Relaxed structures: Fe6CoNi

Biaxial strain was applied to Fe6CoNi in the (001) plane. Positive strain is tensile. Indices refer to the conventional cell of the ordered crystal (Amm2). On the tetragonal axes of the simpler crystal in which Fe and Co aren't told apart, (001) is of the type {110}. The atoms and the rest of the lattice relaxed, so that the only stress is the imposed one.

Fe6CoNi (Amm2), spin-polarized, relaxed in PBEsol (VASP):
{"group": "Amm2", "cell": {"a": 2.81, "b": 7.915, "c": 7.915}, "sites": [["Co", "2b", 0.5, 0, 0.254], ["Fe", "2a", 0, 0, 0.4985], ["Fe", "2b", 0.5, 0, 0.75], ["Fe", "4d", 0, 0.2484, 0.2489], ["Fe", "4e", 0.5, 0.2497, 0.5008], ["Ni", "2a", 0, 0, 0.9981]]}

Fe6CoNi (Amm2), -0.5% biaxial strain in the (001) plane, spin-polarized, relaxed in PBEsol (VASP):
{"group": "Amm2", "cell": {"a": 2.796, "b": 7.875, "c": 7.945}, "sites": [["Co", "2b", 0.5, 0, 0.2539], ["Fe", "2a", 0, 0, 0.4985], ["Fe", "2b", 0.5, 0, 0.75], ["Fe", "4d", 0, 0.2485, 0.2489], ["Fe", "4e", 0.5, 0.2495, 0.5009], ["Ni", "2a", 0, 0, 0.9981]]}

Fe6CoNi (Amm2), +0.5% biaxial strain in the (001) plane, spin-polarized, relaxed in PBEsol (VASP):
{"group": "Amm2", "cell": {"a": 2.824, "b": 7.954, "c": 7.886}, "sites": [["Co", "2b", 0.5, 0, 0.254], ["Fe", "2a", 0, 0, 0.4986], ["Fe", "2b", 0.5, 0, 0.7499], ["Fe", "4d", 0, 0.2482, 0.2489], ["Fe", "4e", 0.5, 0.2499, 0.5008], ["Ni", "2a", 0, 0, 0.9981]]}

Fe6CoNi (Amm2), +1% biaxial strain in the (001) plane, spin-polarized, relaxed in PBEsol (VASP):
{"group": "Amm2", "cell": {"a": 2.838, "b": 7.994, "c": 7.856}, "sites": [["Co", "2b", 0.5, 0, 0.254], ["Fe", "2a", 0, 0, 0.4987], ["Fe", "2b", 0.5, 0, 0.7498], ["Fe", "4d", 0, 0.2481, 0.2489], ["Fe", "4e", 0.5, 0.2499, 0.0008], ["Ni", "2a", 0, 0, 0.9981]]}

Fe6CoNi (Amm2), +1% biaxial strain in the (001) plane, other dimensions held, spin-polarized, relaxed in PBEsol (VASP):
{"group": "Amm2", "cell": {"a": 2.838, "b": 7.994, "c": 7.915}, "sites": [["Co", "2b", 0.5, 0, 0.2541], ["Fe", "2a", 0, 0, 0.4986], ["Fe", "2b", 0.5, 0, 0.7499], ["Fe", "4d", 0, 0.2481, 0.2489], ["Fe", "4e", 0.5, 0.25, 0.0007], ["Ni", "2a", 0, 0, 0.9982]]}
